Relaxed structures: In2Ga3AlN6

In In2Ga3AlN6, every N atom was replaced by P, As or Sb. Each began in the structure of In2Ga3AlN6, and the atoms and the lattice relaxed within its symmetry.

In2Ga3AlP6 (Cm), relaxed in PBEsol (VASP):
{"group": "Cm", "cell": {"a": 14.639, "b": 3.936, "c": 9.447, "beta": 105.8}, "sites": [["Al", "2a", 0.1109, 0, 0.2301], ["Ga", "2a", 0.0571, 0, 0.6013], ["Ga", "2a", 0.2782, 0.5, 0.548], ["Ga", "2a", 0.3902, 0, 0.2831], ["In", "2a", 0.2222, 0.5, 0.9457], ["In", "2a", 0.448, 0, 0.8872], ["P", "2a", 0.0161, 0.5, 0.1658], ["P", "2a", 0.0695, 0.5, 0.7438], ["P", "2a", 0.1831, 0, 0.4856], ["P", "2a", 0.237, 0, 0.1157], ["P", "2a", 0.3436, 0.5, 0.8039], ["P", "2a", 0.404, 0.5, 0.4299]]}

In2Ga3AlAs6 (Cm), relaxed in PBEsol (VASP):
{"group": "Cm", "cell": {"a": 15.216, "b": 4.092, "c": 9.814, "beta": 105.84}, "sites": [["Al", "2a", 0.111, 0, 0.2295], ["As", "2a", 0.0163, 0.5, 0.1652], ["As", "2a", 0.0694, 0.5, 0.7449], ["As", "2a", 0.1831, 0, 0.4855], ["As", "2a", 0.2368, 0, 0.1144], ["As", "2a", 0.3439, 0.5, 0.8051], ["As", "2a", 0.404, 0.5, 0.4297], ["Ga", "2a", 0.0572, 0, 0.6018], ["Ga", "2a", 0.2783, 0.5, 0.5485], ["Ga", "2a", 0.3902, 0, 0.2824], ["In", "2a", 0.2221, 0.5, 0.9455], ["In", "2a", 0.4478, 0, 0.8875]]}

In2Ga3AlSb6 (Cm), relaxed in PBEsol (VASP):
{"group": "Cm", "cell": {"a": 16.405, "b": 4.41, "c": 10.57, "beta": 105.88}, "sites": [["Al", "2a", 0.1108, 0, 0.2283], ["Ga", "2a", 0.0572, 0, 0.6028], ["Ga", "2a", 0.2785, 0.5, 0.5492], ["Ga", "2a", 0.3897, 0, 0.2822], ["In", "2a", 0.2226, 0.5, 0.9449], ["In", "2a", 0.4478, 0, 0.8875], ["Sb", "2a", 0.0149, 0.5, 0.1634], ["Sb", "2a", 0.0696, 0.5, 0.7473], ["Sb", "2a", 0.1832, 0, 0.4865], ["Sb", "2a", 0.2369, 0, 0.1113], ["Sb", "2a", 0.3448, 0.5, 0.8067], ["Sb", "2a", 0.404, 0.5, 0.4299]]}
